Crystal record: LiLa2NbO6 (R3)

The starting structure is a calculated one from the Alexandria database (agm004951000).

We optimised the atoms and lattice with plane-wave PBEsol in VASP, keeping the symmetry. For comparison we relaxed it with the hybrid HSE06 (VASP) and the machine-learned potential MACE-MPA-0.

Computing times, on virtual CPUs of a shared Intel Xeon server
Method | k-points | One run
PBEsol (VASP) | 5×5×5 | 2.8 min on 1 CPU
r2SCAN (VASP) | 5×5×5 | 13 min on 1 CPU
PBE0 (VASP) | 3×3×3 | 5.9 min on 16 CPUs
HSE06 (VASP) | 3×3×3 | 5.9 min on 16 CPUs
RPA@r2SCAN (VASP) | n/a | 95 min on 16 CPUs
MACE-MPA-0 | n/a | under 1 s on 1 CPU
One run is the wall time to compute the 10-atom cell from scratch, at fixed geometry with those k-points, plus any analysis of its bands, orbitals and charges, which differs between methods. Semilocal runs correct the energies, forces and stresses of PBE0 (VASP) and HSE06 (VASP) for a coarse k-mesh, and a single run's time leaves them out. The RPA's time for a cell covers about twenty starts of its program, on the primitive cell and several k-meshes, which count as one run.

The HSE06 k-mesh is coarse, which can put its gap about 0.05 eV off.

The crystal is trigonal (R3). Its primitive cell in POSCAR format:
LiLa2NbO6
1.0
2.8287 1.6332 4.4683
-2.8287 1.6332 4.4683
0 -3.2663 4.4683
Li O Nb La
1 6 1 2
Direct
0.0045 0.0045 0.0045
0.2764 0.8345 0.6634
0.6634 0.2764 0.8345
0.8345 0.6634 0.2764
0.181 0.3472 0.7498
0.7498 0.181 0.3472
0.3472 0.7498 0.181
0.5052 0.5052 0.5052
0.249 0.249 0.249
0.7523 0.7523 0.7523

At 0 K, PBEsol finds it unstable, with imaginary vibration at the zone centre (down to 49i cm⁻¹). Local-orbital PBEsol in the program SIESTA and r2SCAN in the program VASP relax the crystal into a higher symmetry, or very nearly so. The RPA's numerical error is about 5 meV per atom in a crystal with a clear gap and 15 in one without, or at times three times that, so it doesn't resolve smaller differences. In RPA@r2SCAN (VASP), at the PBEsol geometry and so with some strain energy, this crystal's formation energy from the elements is −3.227 eV/atom.

Property | Method and value
Band gap (eV) | PBEsol gives 3.57, HSE06 gives 5.32
Formation energy (eV/atom) | PBEsol gives −3.152, HSE06 gives −3.206, MACE-MPA-0 gives −3.153
Volume per atom (Å³) | PBEsol gives 12.39, HSE06 gives 12.67, MACE-MPA-0 gives 13.28
Bulk modulus (GPa) | MACE-MPA-0 gives 58
Harmonic-mean electron mass (m_e) | HSE06 gives 2.076
Harmonic-mean hole mass (m_e) | PBEsol gives 1.43

In PBEsol the gap is nearly direct; the valence edge is mainly O p; the conduction edge is mainly Nb d. LDA in the program GPAW has no result, as it didn't converge within the allowed steps.